Relaxed structures: Ir4Mn

Hydrostatic pressure was applied to Ir4Mn. The atoms and the lattice relaxed at each pressure.

Ir4Mn (C2/m), spin-polarized, relaxed in PBEsol (VASP):
{"group": "C2/m", "cell": {"a": 4.662, "b": 2.69, "c": 10.957, "beta": 98.12}, "sites": [["Ir", "4i", 0.1042, 0.5, 0.8107], ["Ir", "4i", 0.2008, 0, 0.6017], ["Mn", "2a", 0, 0, 0]]}

Ir4Mn (C2/m), at 2 GPa, spin-polarized, relaxed in PBEsol (VASP):
{"group": "C2/m", "cell": {"a": 4.653, "b": 2.685, "c": 10.936, "beta": 98.12}, "sites": [["Ir", "4i", 0.1042, 0.5, 0.8108], ["Ir", "4i", 0.2008, 0, 0.6018], ["Mn", "2a", 0, 0, 0]]}

Ir4Mn (C2/m), at 4 GPa, spin-polarized, relaxed in PBEsol (VASP):
{"group": "C2/m", "cell": {"a": 4.644, "b": 2.679, "c": 10.916, "beta": 98.11}, "sites": [["Ir", "4i", 0.104, 0.5, 0.8109], ["Ir", "4i", 0.2008, 0, 0.6019], ["Mn", "2a", 0, 0, 0]]}

Ir4Mn (C2/m), at 8 GPa, spin-polarized, relaxed in PBEsol (VASP):
{"group": "C2/m", "cell": {"a": 4.627, "b": 2.669, "c": 10.877, "beta": 98.11}, "sites": [["Ir", "4i", 0.1041, 0.5, 0.8111], ["Ir", "4i", 0.2008, 0, 0.602], ["Mn", "2a", 0, 0, 0]]}
